Cubic CrNiSn from first principles

CrNiSn was modelled from MnNiSn (F-43m) by replacing Mn by Cr.

How was it computed?
Structure relaxed by PBEsol in the program VASP. Relaxed separately: the machine-learned potential PET-OMat-S and MS-PBEl (VASP).

Computing times, on virtual CPUs of a shared Intel Xeon server
Method | k-points | One run
PBEsol (VASP) | 11×11×11 | not given
MS-PBEl (VASP) | 11×11×11 | not given
RPA@PBEsol (VASP) | n/a | not given
PET-OMat-S | n/a | under 1 s on 1 CPU
PBEsol+DMFT (w2dynamics) | 18×18×18 | 9.7 min on 8 CPUs
One run is the wall time to compute the 3-atom cell from scratch, at fixed geometry with those k-points, plus any analysis of its bands, orbitals and charges, which differs between methods. The RPA's time for a cell covers about twenty starts of its program, on the primitive cell and several k-meshes, which count as one run. DMFT's k-points and times are for primitive cells, which can have fewer atoms, and one run covers its bands and all the iterations of its loop.

The Fermi velocity is from interpolated bands, which at times puts it 10 to 20% too low. MS-PBEl is a meta-GGA “made simple”, meant for molecules on metals. The density of states is a broadened average over interpolated bands, and can be 20% or more from the value at the Fermi level itself. Bulk CrNiSn was computed with parallel spins. At its relaxed geometry under PBEsol, the lower of two antiparallel starts ends about 40 meV per magnetic atom lower, so the moment, gap and stability given are not the ground state's.

Where are the atoms?
The crystal is cubic (F-43m). Its primitive cell in fractional coordinates:
a, b, c = 4.078, 4.078, 4.078 Å; α, β, γ = 60°, 60°, 60°
Cr 0 0 0
Ni 0.75 0.75 0.75
Sn 0.5 0.5 0.5

What does the calculation predict?
Property | PBEsol | PET-OMat-S | MS-PBEl
Formation energy (eV/atom) | 0.130 | 0.122 | n/a
Spin moment per atom (μB) | 0.71 | n/a | 1.06
Volume per atom (Å³) | 15.99 | 16.97 | n/a
Bulk modulus (GPa) | 118 | 75 | n/a
Density of states at E_F (states/eV per atom) | 1.14 | n/a | 1.05
Shear modulus (GPa) | 46 | 32 | n/a
Debye temperature from elasticity (K) | 319 | 268 | n/a
Highest phonon at Γ (cm⁻¹) | 235 | 216 | n/a
Mean Fermi velocity (10⁵ m/s) | 1.2 | n/a | 3.4

It has no band gap in PBEsol, and the states at the Fermi level are mainly Cr d and Ni d. Dynamical mean-field theory (PBEsol+DMFT in w2dynamics; U = 4.5 eV and J = 0.7 eV on Cr d; U = 8.5 eV and J = 0.93 eV on Ni d) describes the paramagnet at 600 K. Such results depend on U and J. The paramagnet is a bad metal, in which d electrons of Cr scatter too strongly to form quasiparticles, so it has no mass enhancement. It has unscreened d moments of up to 3.5 μB.

What is known of its stability?
At 0 K, PBEsol finds no imaginary vibration at the zone centre. In PBEsol it is unstable against its elements. The RPA's numerical error is about 5 meV per atom in a crystal with a clear gap and 15 in one without (40 in a magnetic metal), or at times three times that, so it doesn't resolve smaller differences. Its formation energies count from magnetic elements whose own energies can be 0.1 to 0.2 eV per atom off. In RPA@PBEsol (VASP), at the PBEsol geometry and so with some strain energy, this crystal's formation energy from the elements is 0.072 eV/atom.